Relaxed structures from a DFT study of N on Se's site in As2Se3 (C2/m)

They can include metastable forms and reference structures, such as a clean host or a free molecule. Learned potentials proposed many of the starting structures, and made any amorphous part.

A periodic cell (As20NSe29, charge -1), relaxed in r2SCAN+rVV10:
50
Lattice="-0.8078 0 9.4708 6.8407 -9.333 0.0162 6.8407 9.333 0.0162" pbc="T T T"
N 2.543 0.001 0.078
Se 4.987 -5.612 0.296
Se 5.099 -1.923 0.339
Se 11.786 0.002 0.326
Se 5.099 1.928 0.337
Se 4.987 5.619 0.294
As 2.749 -1.599 1.187
As 2.75 1.602 1.187
As 9.528 -3.798 1.332
As 9.454 0.002 1.266
As 9.529 3.801 1.334
Se 7.064 -7.499 2.743
Se 7.055 -3.813 2.72
Se 6.987 0.002 2.726
Se 7.056 3.814 2.72
Se 7.058 7.5 2.746
Se 3.486 -3.717 3.158
Se 10.215 -1.877 3.161
Se 10.215 1.878 3.16
Se 3.489 3.717 3.16
Se 3.462 -0.001 3.295
As 7.991 -1.89 4.043
As 7.991 1.89 4.044
As 8.102 -5.662 4.069
As 1.189 0 4.108
As 8.098 5.664 4.071
As 4.789 -5.572 5.376
As 11.711 0.002 5.449
As 4.783 5.57 5.37
As 4.828 -1.841 5.452
As 4.822 1.839 5.451
Se 9.44 0.003 6.22
Se 9.404 -3.738 6.302
Se 2.584 -1.876 6.291
Se 2.579 1.877 6.296
Se 9.407 3.74 6.307
Se 5.803 -3.758 6.743
Se 5.799 3.755 6.738
Se 5.8 -7.47 6.792
Se 5.827 0.001 6.799
Se 5.801 7.471 6.785
As 3.299 -3.716 8.144
As 3.3 3.717 8.144
As 10.142 -1.882 8.169
As 10.137 1.883 8.173
As 3.25 0.001 8.425
Se 7.856 -5.702 9.142
Se 7.828 -1.896 9.148
Se 7.823 1.889 9.145
Se 7.857 5.702 9.143

A periodic cell (As20NSe29, charge +1), relaxed in r2SCAN+rVV10:
50
Lattice="-0.8078 0 9.4708 6.8407 -9.333 0.0162 6.8407 9.333 0.0162" pbc="T T T"
N 2.245 -0.007 0.153
Se 4.938 -5.671 0.331
Se 4.984 -1.811 0.334
Se 4.983 1.813 0.343
Se 4.936 5.669 0.333
As 9.265 -0.001 1.034
As 2.636 -1.747 1.364
As 2.64 1.747 1.366
As 9.497 -3.814 1.465
As 9.496 3.809 1.462
Se 7.295 -0.003 2.504
Se 6.959 -7.496 2.604
Se 6.96 7.501 2.596
Se 7.03 3.783 2.748
Se 7.032 -3.782 2.751
Se 10.276 -1.977 3.135
Se 10.273 1.971 3.13
Se 3.391 -3.706 3.189
Se 3.392 3.701 3.18
Se 3.273 0.002 3.41
As 7.923 -5.669 4.034
As 0.965 0 4.023
As 7.921 5.668 4.03
As 8.155 -1.872 4.132
As 8.152 1.87 4.129
As 4.783 -5.543 5.351
As 11.762 -0.003 5.43
As 4.794 5.543 5.364
As 4.852 -1.852 5.539
As 4.855 1.86 5.542
Se 9.431 0.004 5.992
Se 2.569 -1.963 6.305
Se 2.572 1.968 6.302
Se 9.409 -3.64 6.434
Se 9.4 3.643 6.429
Se 5.799 -7.456 6.818
Se 5.773 -3.772 6.794
Se 5.773 3.771 6.81
Se 5.805 7.461 6.829
Se 5.683 0.002 6.962
As 3.225 -3.592 8.214
As 10.086 -2.022 8.207
As 10.091 2.027 8.197
As 3.222 3.591 8.218
As 3.069 -0.002 8.384
Se -0.34 0.005 8.957
Se 7.682 -1.937 9.149
Se 7.78 -5.834 9.183
Se 7.684 1.935 9.152
Se 7.782 5.835 9.18

A periodic cell (As20NSe29, charge +3), relaxed in r2SCAN+rVV10:
50
Lattice="-0.8078 0 9.4708 6.8407 -9.333 0.0162 6.8407 9.333 0.0162" pbc="T T T"
Se 5.045 -5.725 0.208
Se 5.039 -1.736 0.223
Se 0.22 0.121 0.22
N 2.012 -0.066 0.385
Se 4.959 1.834 0.425
Se 4.898 5.646 0.425
As 9.23 0.041 1.044
As 2.632 1.7 1.228
As 9.488 3.657 1.349
As 2.648 -1.65 1.38
As 9.32 -3.821 1.466
Se 6.817 -7.811 2.392
Se 6.92 -3.766 2.629
Se 7.335 0.025 2.587
Se 7.104 7.359 2.711
Se 7.179 3.844 2.782
Se 10.274 -2.108 3.101
Se 10.327 1.929 3.122
Se 3.093 3.642 3.091
Se 3.29 0.085 3.412
Se 3.598 -3.749 3.457
As 7.682 -5.657 3.828
As 0.992 -0.027 4.026
As 8.257 -1.732 4.231
As 8.208 1.911 4.181
As 8.078 5.615 4.213
As 4.688 -5.547 5.204
As 4.688 -2.075 5.205
As 11.701 -0.072 5.362
As 5.012 2.018 5.523
As 4.894 5.62 5.559
Se 9.357 -0.09 5.921
Se 2.726 2.088 6.204
Se 2.568 -1.87 6.338
Se 9.349 3.625 6.36
Se 9.403 -3.611 6.547
Se 5.749 -3.779 6.587
Se 5.638 -7.568 6.798
Se 5.822 7.48 6.796
Se 5.671 0.106 6.945
Se 5.884 3.855 6.953
As 3.505 0.067 8.058
As 10.274 2.057 8.084
As 3.249 -3.519 8.201
As 3.27 3.645 8.225
As 10.025 -2.049 8.363
Se 7.789 -5.94 9.062
Se 7.627 -1.847 9.121
Se 7.838 5.833 9.21
Se 7.594 2.019 9.306

A periodic cell (As20NSe29, charge +3, atomic moments summing to 1.3 μB), relaxed in r2SCAN+rVV10:
50
Lattice="-0.8078 0 9.4708 6.8407 -9.333 0.0162 6.8407 9.333 0.0162" pbc="T T T"
Se 4.961 -5.66 0.286
Se 5.018 -1.78 0.294
N 2.065 -0.037 0.337
Se 5.005 1.811 0.32
Se 4.921 5.672 0.326
As 9.253 -0.016 1.075
As 2.647 1.74 1.335
As 2.659 -1.706 1.355
As 9.446 -3.815 1.477
As 9.468 3.768 1.474
Se 7.316 -0.001 2.526
Se 7.015 -7.513 2.625
Se 7.027 -3.784 2.716
Se 7.096 3.791 2.73
Se 7.056 7.5 2.658
Se 10.269 -2.006 3.118
Se 10.302 1.963 3.12
Se 3.369 3.707 3.154
Se 3.443 -3.707 3.26
Se 3.366 0.024 3.378
As 7.914 -5.637 4.021
As 1.071 0.015 4.09
As 7.993 5.639 4.07
As 8.169 -1.841 4.158
As 8.194 1.834 4.152
As 11.66 -0.005 5.34
As 4.767 -5.637 5.374
As 4.737 -1.988 5.369
As 4.799 5.622 5.433
As 4.879 1.964 5.487
Se 9.335 -0.014 5.936
Se 2.548 -1.945 6.304
Se 2.623 2.01 6.258
Se 9.34 3.613 6.436
Se 9.351 -3.618 6.45
Se 5.739 -7.489 6.742
Se 5.762 -3.797 6.708
Se 5.764 7.478 6.735
Se 5.805 3.831 6.835
Se 5.58 0.004 6.955
As 3.418 0.007 8.14
As 3.244 -3.599 8.22
As 10.002 -2.036 8.246
As 10.056 2.049 8.226
As 3.247 3.613 8.225
Se 7.789 -5.878 9.161
Se 7.64 -1.908 9.151
Se 7.67 1.969 9.224
Se 7.804 5.846 9.211
Se -0.446 -0.042 9.297

A periodic cell (As20NSe29, atomic moments summing to 0.7 μB), relaxed in r2SCAN+rVV10:
50
Lattice="-0.8078 0 9.4708 6.8407 -9.333 0.0162 6.8407 9.333 0.0162" pbc="T T T"
N 2.548 -0.001 0.075
Se 4.994 -5.605 0.309
Se 5.115 -1.903 0.325
Se 11.785 0.005 0.339
Se 5.114 1.913 0.324
Se 4.994 5.61 0.307
As 2.759 -1.614 1.189
As 2.757 1.609 1.188
As 9.531 -3.798 1.345
As 9.458 0.002 1.27
As 9.533 3.798 1.346
Se 7.067 -7.509 2.707
Se 7.034 -3.808 2.704
Se 6.979 0 2.693
Se 7.033 3.805 2.701
Se 7.067 7.506 2.709
Se 3.467 -3.72 3.171
Se 10.198 -1.877 3.16
Se 10.198 1.878 3.159
Se 3.472 3.72 3.171
Se 3.459 -0.004 3.316
As 8.071 -5.673 4.046
As 7.961 -1.891 4.028
As 7.959 1.889 4.027
As 8.065 5.668 4.046
As 1.181 0 4.094
As 4.836 -5.584 5.397
As 4.829 5.588 5.394
As 4.837 -1.843 5.455
As 11.726 0.004 5.474
As 4.831 1.846 5.455
Se 9.439 -3.727 6.315
Se 2.597 -1.856 6.33
Se 9.458 0.005 6.259
Se 2.593 1.859 6.333
Se 9.444 3.732 6.316
Se 5.827 -7.474 6.811
Se 5.827 -3.751 6.759
Se 5.841 0.003 6.781
Se 5.822 3.754 6.756
Se 5.824 7.479 6.807
As 3.322 -3.719 8.138
As 3.321 3.722 8.138
As 10.151 -1.883 8.18
As 10.152 1.886 8.179
As 3.248 0.001 8.43
Se 7.873 -5.725 9.148
Se 7.837 -1.896 9.146
Se 7.838 1.893 9.144
Se 7.872 5.723 9.146

A periodic cell (As20NSe29, charge +2, atomic moments summing to 0.7 μB), relaxed in r2SCAN+rVV10:
50
Lattice="-0.8078 0 9.4708 6.8407 -9.333 0.0162 6.8407 9.333 0.0162" pbc="T T T"
Se 4.968 -5.664 0.262
Se 5.034 -1.782 0.255
N 2.078 -0.049 0.294
Se 4.986 1.789 0.345
Se 4.905 5.633 0.376
As 9.241 0.003 1.03
As 2.585 1.639 1.29
As 2.602 -1.671 1.351
As 9.431 -3.843 1.515
As 9.496 3.751 1.473
Se 6.96 -7.559 2.513
Se 7.323 0 2.521
Se 7.046 7.474 2.578
Se 6.997 -3.775 2.736
Se 7.105 3.784 2.755
Se 10.272 -2.011 3.11
Se 10.307 1.938 3.11
Se 3.307 3.711 3.182
Se 3.468 -3.729 3.317
Se 3.296 0.047 3.39
As 7.85 -5.676 3.983
As 0.982 0.006 4.022
As 8.004 5.646 4.076
As 8.188 -1.821 4.151
As 8.206 1.857 4.157
As 4.749 -5.576 5.296
As 4.793 -1.941 5.425
As 11.742 -0.009 5.422
As 4.888 1.956 5.51
As 4.869 5.629 5.481
Se 9.392 -0.031 5.937
Se 2.569 -1.927 6.299
Se 2.628 2.027 6.259
Se 9.365 3.625 6.378
Se 9.426 -3.6 6.473
Se 5.769 -3.788 6.702
Se 5.735 -7.477 6.813
Se 5.836 7.502 6.844
Se 5.829 3.81 6.857
Se 5.58 0.018 6.998
As 3.236 -3.562 8.224
As 3.346 0.009 8.179
As 10.118 2.05 8.162
As 10.029 -2.039 8.3
As 3.24 3.593 8.253
Se 7.779 -5.877 9.145
Se 7.65 -1.911 9.122
Se -0.501 -0.01 9.219
Se 7.662 1.986 9.227
Se 7.79 5.853 9.202

A periodic cell (As20NSe29, charge -1), relaxed in r2SCAN+rVV10:
50
Lattice="-0.8078 0 9.4708 6.8407 -9.333 0.0162 6.8407 9.333 0.0162" pbc="T T T"
Se 5.028 -5.53 0.32
Se 11.959 -0.001 0.289
Se 5.028 5.531 0.321
Se 4.943 -1.785 0.412
Se 4.942 1.788 0.412
As 9.529 -3.821 1.291
As 9.624 -0.002 1.347
As 9.528 3.817 1.289
As 2.62 -1.599 1.443
As 2.616 1.601 1.444
N 2.83 0.002 2.613
Se 7.103 -3.708 2.749
Se 7.201 -0.003 2.724
Se 7.101 3.704 2.744
Se 6.958 -7.423 2.764
Se 6.961 7.424 2.761
Se 3.417 -3.598 3.222
Se 3.417 3.592 3.222
Se 10.358 -1.902 3.273
Se 10.357 1.899 3.277
As 1.44 0 3.815
As 8.023 -5.625 4.094
As 8.132 -1.879 4.115
As 8.127 1.874 4.112
As 8.021 5.622 4.09
As 4.839 -5.539 5.4
As 11.626 0.001 5.371
As 4.85 5.541 5.407
As 4.88 -1.83 5.467
As 4.882 1.831 5.473
Se 9.479 -3.782 6.309
Se 2.616 -1.824 6.265
Se 2.616 1.826 6.266
Se 9.472 3.782 6.313
Se 9.439 0 6.356
Se 5.803 -7.445 6.711
Se 5.809 7.448 6.714
Se 5.882 -3.679 6.765
Se 5.883 3.679 6.776
Se 5.825 -0.001 6.883
As 3.283 -3.671 8.228
As 10.254 -1.893 8.202
As 3.311 -0.001 8.187
As 10.254 1.891 8.2
As 3.281 3.664 8.23
Se 0.95 -0.005 9.043
Se 7.818 -5.543 9.143
Se 7.819 5.537 9.143
Se 7.917 -1.853 9.254
Se 7.918 1.849 9.254

A periodic cell (As20NSe29, charge +1), relaxed in r2SCAN+rVV10:
50
Lattice="-0.8078 0 9.4708 6.8407 -9.333 0.0162 6.8407 9.333 0.0162" pbc="T T T"
Se 5.193 -5.605 0.094
Se 12.001 -0.01 0.199
Se 5.179 -2.052 0.346
Se 5.078 5.629 0.333
Se 4.815 1.713 0.63
As 9.551 -3.817 1.056
As 2.403 1.753 1.197
As 2.866 -1.948 1.331
As 9.574 -0.074 1.393
As 9.333 3.708 1.491
Se 6.518 -7.318 2.616
Se 6.998 -3.725 2.593
Se 7.24 -0.099 2.734
Se 7.21 3.623 2.759
Se 7.306 7.795 2.897
N 2.694 1.101 3.056
Se 3.576 -3.679 3.285
Se 10.323 -2.071 3.255
Se 10.302 1.801 3.448
Se 3.012 2.945 3.489
As 7.438 -5.595 4.012
As 1.131 0.504 3.976
As 8.101 -1.978 4.094
As 8.014 1.854 4.216
As 8.396 6.106 4.468
As 11.461 -0.038 5.237
As 4.613 -5.703 5.27
As 4.963 -1.814 5.307
As 5.157 5.506 5.394
As 5.041 1.794 5.588
Se 2.64 -1.583 5.993
Se 9.716 -3.97 6.137
Se 9.348 -0.15 6.309
Se 9.295 3.743 6.287
Se 2.746 1.791 6.517
Se 5.653 -7.533 6.619
Se 5.699 -3.671 6.719
Se 5.873 7.428 6.734
Se 5.918 -0.094 6.882
Se 6.019 3.651 6.857
As 3.339 3.788 8.032
As 10.402 -1.843 8.146
As 3.554 -3.802 8.199
As 10.233 1.877 8.168
As 3.429 0.078 8.356
Se 7.847 -5.359 8.719
Se 1.047 -0.22 9.058
Se 7.938 -1.875 9.254
Se 7.868 1.811 9.348
Se 7.818 5.639 9.48

A periodic cell (As20NSe29, atomic moments summing to 0.6 μB), relaxed in r2SCAN+rVV10:
50
Lattice="-0.8078 0 9.4708 6.8407 -9.333 0.0162 6.8407 9.333 0.0162" pbc="T T T"
Se 5.091 -1.869 0.222
Se 5.094 1.873 0.226
Se 4.922 -5.543 0.339
Se 4.924 5.541 0.342
Se 11.558 0.001 0.428
As 2.762 -1.765 1.135
As 2.77 1.772 1.14
As 9.458 -3.896 1.345
As 9.33 -0.008 1.299
As 9.459 3.895 1.348
Se 6.908 -7.541 2.661
Se 6.913 7.546 2.662
Se 6.98 -3.862 2.813
Se 6.988 3.859 2.84
Se 6.684 -0.012 2.99
Se 3.386 -3.638 3.17
Se 10.115 -1.839 3.195
Se 10.136 1.842 3.192
Se 3.384 3.646 3.17
N 5.028 -0.005 3.92
As 7.971 -5.748 4.039
As 7.978 5.755 4.048
As 8.002 -2.066 4.243
As 0.515 0.003 4.197
As 8.045 2.084 4.272
As 5.095 -1.555 5.138
As 5.115 1.538 5.137
As 11.672 0.002 5.419
As 4.893 -5.63 5.504
As 4.912 5.63 5.515
Se 2.853 -1.766 6.018
Se 2.873 1.771 6.012
Se 9.447 -3.746 6.247
Se 9.427 3.75 6.242
Se 9.293 -0.001 6.359
Se 5.742 -7.538 6.814
Se 5.748 7.546 6.819
Se 5.996 -0.012 6.866
Se 5.845 -3.981 7.025
Se 5.86 3.98 7.034
As 3.409 0.003 7.843
As 3.604 -3.702 8.139
As 9.975 -1.896 8.136
As 9.963 1.883 8.135
As 3.608 3.709 8.128
Se 1.094 0.003 8.866
Se 7.721 -1.973 9.163
Se 7.715 1.971 9.169
Se 7.806 -5.808 9.305
Se 7.8 5.808 9.31

A periodic cell (As20NSe29, charge -1), relaxed in r2SCAN+rVV10:
50
Lattice="-0.8078 0 9.4708 6.8407 -9.333 0.0162 6.8407 9.333 0.0162" pbc="T T T"
Se 5.068 -1.848 0.236
Se 5.067 1.847 0.238
Se 5.053 -5.576 0.321
Se 5.052 5.576 0.323
Se 11.857 0 0.351
As 2.712 -1.821 1.194
As 2.71 1.818 1.192
As 9.518 0.001 1.284
As 9.582 -3.763 1.363
As 9.583 3.763 1.363
Se 7.091 -7.453 2.693
Se 7.082 -3.747 2.741
Se 7.049 -0.001 2.733
Se 7.082 3.745 2.741
Se 7.092 7.451 2.693
Se 3.491 -3.743 3.24
Se 10.286 -1.853 3.231
Se 3.447 -0.002 3.214
Se 10.288 1.849 3.231
Se 3.49 3.737 3.241
As 1.203 -0.002 4.028
As 8.087 -5.611 4.08
As 8.057 -1.875 4.082
As 8.06 1.873 4.081
As 8.088 5.607 4.08
As 4.836 -5.497 5.448
As 4.836 5.491 5.446
As 4.812 -1.529 5.528
As 11.709 -0.002 5.471
As 4.811 1.526 5.526
Se 9.444 -3.735 6.321
Se 2.53 -1.897 6.284
Se 9.473 -0.001 6.339
Se 2.53 1.895 6.284
Se 9.443 3.733 6.321
N 5.059 -0.001 6.623
Se 5.805 -7.438 6.801
Se 5.787 -3.643 6.822
Se 5.788 3.638 6.82
Se 5.805 7.433 6.8
As 3.455 0 7.943
As 3.403 -3.703 8.167
As 10.209 -1.884 8.188
As 10.207 1.88 8.188
As 3.403 3.7 8.168
Se 7.876 -5.618 9.199
Se 7.862 -1.878 9.177
Se 0.963 -0.005 9.2
Se 7.86 1.875 9.174
Se 7.876 5.613 9.201

A periodic cell (As20NSe29, charge +1), relaxed in r2SCAN+rVV10:
50
Lattice="-0.8078 0 9.4708 6.8407 -9.333 0.0162 6.8407 9.333 0.0162" pbc="T T T"
Se 5.081 -1.794 0.228
Se 5.075 1.793 0.229
Se 5.07 -5.604 0.323
Se 11.873 0.002 0.313
Se 5.067 5.603 0.325
As 2.699 1.854 1.249
As 2.703 -1.857 1.255
As 9.534 0.004 1.321
As 9.576 3.738 1.342
As 9.57 -3.738 1.353
Se 7.11 -7.475 2.593
Se 7.11 7.474 2.587
Se 7.09 -3.727 2.692
Se 7.101 0.002 2.716
Se 7.089 3.731 2.684
Se 3.45 -3.708 3.178
Se 10.296 -1.892 3.248
Se 3.449 0.003 3.207
Se 10.296 1.896 3.237
Se 3.448 3.708 3.181
As 8.03 -5.613 4.021
As 1.2 -0.002 3.978
As 8.03 5.612 4.017
As 8.061 -1.874 4.091
As 8.061 1.88 4.085
As 4.932 -5.506 5.505
As 11.74 -0.003 5.493
As 4.915 5.505 5.499
As 4.853 -1.505 5.639
As 4.848 1.521 5.643
Se 9.499 -3.787 6.328
Se 2.581 -1.866 6.348
Se 9.508 0 6.322
Se 9.51 3.785 6.322
Se 2.57 1.861 6.355
Se 5.838 -7.441 6.848
N 5.005 0.006 6.78
Se 5.839 7.434 6.841
Se 5.834 -3.622 6.894
Se 5.822 3.619 6.897
As 3.384 0 8.054
As 3.433 -3.737 8.202
As 10.206 -1.867 8.201
As 10.206 1.864 8.189
As 3.426 3.742 8.207
Se 7.879 -5.601 9.223
Se 7.869 -1.839 9.196
Se 0.981 0 9.168
Se 7.87 1.836 9.191
Se 7.884 5.604 9.215

A periodic cell (As20NSe29, atomic moments summing to 0.7 μB), relaxed in r2SCAN+rVV10:
50
Lattice="-0.8078 0 9.4708 6.8407 -9.333 0.0162 6.8407 9.333 0.0162" pbc="T T T"
Se 5.052 -1.814 0.214
Se 5.05 1.811 0.22
Se 5.056 -5.574 0.318
Se 11.86 0 0.335
Se 5.058 5.568 0.319
As 2.683 -1.836 1.211
As 2.686 1.824 1.216
As 9.526 0 1.294
As 9.575 3.744 1.349
As 9.574 -3.747 1.352
Se 7.073 -7.467 2.639
Se 7.072 7.457 2.633
Se 7.081 -3.73 2.703
Se 7.061 -0.005 2.712
Se 7.078 3.723 2.7
Se 3.452 -3.739 3.212
Se 10.279 -1.874 3.228
Se 3.438 -0.006 3.197
Se 10.273 1.868 3.224
Se 3.458 3.73 3.217
As 8.045 -5.617 4.038
As 1.192 -0.008 3.988
As 8.04 5.606 4.038
As 8.045 -1.873 4.08
As 8.04 1.866 4.079
As 4.87 -5.499 5.464
As 11.746 0.001 5.49
As 4.795 1.53 5.545
As 4.864 5.496 5.461
As 4.808 -1.506 5.554
Se 9.466 -3.745 6.325
Se 2.536 -1.89 6.302
Se 9.506 -0.004 6.336
Se 2.523 1.885 6.304
Se 9.468 3.742 6.322
N 5.007 0.005 6.672
Se 5.822 -7.434 6.826
Se 5.788 -3.625 6.836
Se 5.778 3.61 6.834
Se 5.823 7.43 6.819
As 3.402 0.002 7.978
As 3.403 -3.722 8.175
As 10.212 -1.88 8.191
As 10.206 1.876 8.188
As 3.395 3.723 8.182
Se 7.869 -5.615 9.21
Se 7.867 -1.863 9.177
Se 0.943 -0.004 9.196
Se 7.862 1.854 9.172
Se 7.871 5.605 9.2

A periodic cell (As20NSe29, charge +2, atomic moments summing to 0.7 μB), relaxed in r2SCAN+rVV10:
50
Lattice="-0.8078 0 9.4708 6.8407 -9.333 0.0162 6.8407 9.333 0.0162" pbc="T T T"
N 2.237 -0.006 0.175
Se 4.917 -5.661 0.329
Se 5.003 -1.807 0.313
Se 5.002 1.807 0.32
Se 4.916 5.66 0.332
As 9.296 0.002 1.075
As 2.664 -1.733 1.364
As 2.665 1.734 1.364
As 9.467 -3.814 1.483
As 9.469 3.812 1.483
Se 7.313 -0.003 2.524
Se 6.986 -7.521 2.551
Se 6.989 7.519 2.552
Se 7.022 -3.769 2.745
Se 7.022 3.768 2.745
Se 10.284 -1.976 3.124
Se 10.281 1.969 3.119
Se 3.36 -3.715 3.202
Se 3.355 3.713 3.195
Se 3.301 0.002 3.373
As 7.884 -5.67 4.009
As 0.979 0 4.002
As 7.889 5.668 4.01
As 8.173 1.86 4.147
As 8.177 -1.862 4.151
As 4.849 -5.581 5.429
As 11.775 0 5.434
As 4.858 5.584 5.44
As 4.841 -1.884 5.529
As 4.844 1.886 5.533
Se 9.441 0.001 5.976
Se 2.569 -1.97 6.288
Se 2.573 1.977 6.285
Se 9.419 -3.644 6.43
Se 9.409 3.647 6.422
Se 5.839 -7.469 6.823
Se 5.798 -3.778 6.827
Se 5.801 3.778 6.836
Se 5.848 7.476 6.829
Se 5.633 -0.002 6.963
As 3.236 -3.603 8.229
As 10.026 -2.04 8.224
As 10.031 2.045 8.213
As 3.238 3.602 8.233
As 3.134 -0.001 8.303
Se -0.331 0 9.047
Se 7.795 -5.832 9.193
Se 7.679 -1.934 9.163
Se 7.681 1.936 9.166
Se 7.796 5.831 9.194

A periodic cell (As20NSe29, charge +1), relaxed in r2SCAN+rVV10:
50
Lattice="-0.8078 0 9.4708 6.8407 -9.333 0.0162 6.8407 9.333 0.0162" pbc="T T T"
Se 5.003 -5.721 0.218
Se 11.845 -0.013 0.252
Se 5.209 -2.114 0.489
Se 5.003 5.752 0.509
Se 5.085 2.029 0.58
As 9.472 3.644 1.191
As 9.449 -3.634 1.329
As 9.487 -0.007 1.389
As 2.58 2.018 1.4
As 2.984 -1.977 1.482
Se 6.952 -3.767 2.72
Se 7.136 0.024 2.747
Se 7.038 7.443 2.732
Se 7.072 -7.513 2.811
Se 7.137 3.722 2.777
Se 3.344 3.628 3.048
Se 3.453 -3.683 3.208
Se 3.545 -0.06 3.171
Se 10.389 1.835 3.157
Se 10.185 -1.943 3.256
As 7.929 -5.567 4.148
As 7.951 -1.899 4.112
As 1.29 -0.129 4.125
As 7.978 5.626 4.111
As 8.227 1.878 4.167
As 4.855 -5.634 5.418
As 4.635 -1.9 5.414
As 11.64 -0.082 5.413
As 5.302 1.853 5.373
As 4.82 5.509 5.474
Se 2.848 1.89 5.648
Se 9.41 -0.071 6.249
Se 9.448 3.726 6.206
Se 9.408 -3.88 6.269
Se 2.504 -1.834 6.346
Se 5.782 -3.736 6.727
Se 5.756 -7.566 6.797
Se 5.778 7.391 6.804
Se 5.817 3.676 6.898
Se 5.585 0.089 7.016
N 2.794 1.885 7.44
As 10.173 1.787 8.108
As 3.39 -3.742 8.259
As 10.217 -1.911 8.291
As 3.269 3.643 8.283
As 3.422 0.402 8.356
Se 7.826 -1.862 9.172
Se 7.806 1.813 9.195
Se 7.908 5.551 9.19
Se 7.763 -5.579 9.261

A periodic cell (As20NSe29, charge +2, atomic moments summing to 0.7 μB), relaxed in r2SCAN+rVV10:
50
Lattice="-0.8078 0 9.4708 6.8407 -9.333 0.0162 6.8407 9.333 0.0162" pbc="T T T"
Se 5.046 -5.703 0.205
Se 11.855 -0.028 0.259
Se 5.187 -2.082 0.447
Se 4.972 5.726 0.458
Se 5.073 2.017 0.603
As 9.4 -3.627 1.299
As 9.526 3.614 1.251
As 2.948 -2.035 1.431
As 9.511 -0.018 1.384
As 2.567 1.969 1.402
Se 7.018 -7.508 2.745
Se 6.928 -3.751 2.654
Se 7.118 0.012 2.743
Se 7.167 3.725 2.775
Se 7.032 7.41 2.766
Se 3.281 3.616 3.024
Se 3.483 -3.675 3.213
Se 3.473 -0.007 3.19
Se 10.392 1.814 3.175
Se 10.19 -1.997 3.28
As 7.835 -5.586 4.063
As 7.942 -1.907 4.094
As 1.232 -0.134 4.114
As 8.203 1.853 4.144
As 8.018 5.615 4.145
As 4.859 -5.636 5.44
As 4.601 -1.883 5.381
As 11.673 -0.087 5.432
As 5.341 1.876 5.394
As 4.885 5.501 5.507
Se 2.881 1.933 5.663
Se 9.454 3.719 6.237
Se 9.463 -3.952 6.308
Se 2.475 -1.81 6.317
Se 9.435 -0.079 6.255
Se 5.756 -3.705 6.72
Se 5.775 -7.566 6.82
Se 5.793 7.393 6.842
Se 5.841 3.68 6.946
Se 5.593 0.103 7.015
N 2.817 1.933 7.437
As 10.21 1.798 8.116
As 3.411 -3.752 8.229
As 10.19 -1.891 8.246
As 3.271 3.705 8.327
As 3.448 0.437 8.356
Se 7.772 -5.561 9.233
Se 7.805 -1.836 9.157
Se 7.837 1.807 9.239
Se 7.918 5.555 9.254

A periodic cell (As40NSe59, atomic moments summing to 0.7 μB), relaxed in r2SCAN+rVV10:
100
Lattice="-13.6814 0 -0.0324 -6.0329 9.333 -9.487 -6.0329 -9.333 -9.487" pbc="T T T"
Se -13.9 0.008 -18.626
As -16.252 0.005 -17.681
Se -18.696 0.007 -16.253
Se -11.841 -1.864 -16.222
Se -11.844 1.882 -16.219
Se -15.472 -1.898 -15.834
Se -22.299 -0.004 -15.81
Se -15.477 1.886 -15.83
As -17.693 -1.884 -14.896
As -10.846 0.006 -14.853
As -17.7 1.9 -14.898
As -10.823 -3.72 -14.833
As -10.825 3.734 -14.835
As -14.109 -3.756 -13.595
As -20.953 -1.844 -13.551
As -14.099 -0.01 -13.584
As -14.11 3.737 -13.59
As -20.955 1.833 -13.55
Se -16.338 0.002 -12.67
Se -9.479 -5.593 -12.636
Se -16.33 -3.738 -12.649
Se -9.512 -1.875 -12.624
Se -9.514 1.887 -12.616
Se -16.331 3.745 -12.644
Se -9.479 5.599 -12.631
Se -13.096 -5.594 -12.197
Se -19.928 -3.734 -12.231
Se -13.107 -1.858 -12.212
Se -19.933 -0.003 -12.188
Se -13.102 1.838 -12.21
Se -19.924 3.718 -12.232
Se -13.093 5.576 -12.197
As -15.554 -5.594 -10.778
As -8.736 -3.715 -10.792
As -15.558 -1.867 -10.796
As -15.559 1.865 -10.796
As -8.733 3.709 -10.788
As -15.552 5.589 -10.781
As -8.736 -7.456 -10.748
As -8.734 7.45 -10.745
As -8.801 -0.001 -10.561
Se -11.053 -3.664 -9.851
Se -11.048 3.653 -9.853
Se -11.072 -7.453 -9.804
Se -17.904 -5.605 -9.819
Se -17.901 -1.862 -9.822
Se -17.899 1.858 -9.82
Se -17.9 5.594 -9.818
Se -11.068 7.442 -9.802
N -10.341 0.001 -9.434
Se -14.69 -7.457 -9.151
Se -14.693 -3.714 -9.156
Se -14.677 0.004 -9.176
Se -14.692 3.722 -9.16
Se -14.686 7.468 -9.151
Se -7.857 -5.58 -9.149
Se -7.774 -1.903 -9.131
Se -7.768 1.909 -9.133
Se -7.854 5.593 -9.143
As -10.154 -1.586 -8.322
As -10.154 1.588 -8.327
As -17.037 -7.459 -8.193
As -10.187 -5.512 -8.177
As -17.038 -3.727 -8.187
As -17.024 0.005 -8.204
As -17.038 3.735 -8.185
As -10.185 5.518 -8.174
As -17.034 7.465 -8.192
Se -12.66 -5.548 -6.781
Se -12.68 -1.808 -6.75
Se -12.655 5.571 -6.778
Se -5.81 -3.729 -6.731
Se -5.813 0.004 -6.744
Se -12.676 1.827 -6.747
Se -5.809 3.747 -6.73
Se -16.258 -5.604 -6.343
Se -9.412 -3.709 -6.333
Se -16.262 -1.874 -6.33
Se -16.263 1.864 -6.327
Se -9.409 3.709 -6.325
Se -16.255 5.594 -6.341
Se -9.4 -0.002 -6.222
As -11.645 -3.672 -5.428
As -4.81 -1.861 -5.368
As -11.677 0.009 -5.357
As -4.813 1.871 -5.368
As -11.637 3.692 -5.42
As -14.893 -3.745 -4.103
As -8.061 -1.881 -4.084
As -14.908 -0.01 -4.093
As -8.061 1.868 -4.087
As -14.892 3.728 -4.106
Se -10.288 -1.867 -3.141
Se -3.457 0.003 -3.149
Se -10.286 1.878 -3.144
Se -13.901 -1.883 -2.727
Se -7.058 -0.008 -2.71
Se -13.906 1.86 -2.727
As -9.517 -0.006 -1.291
Se -11.866 -0.007 -0.334
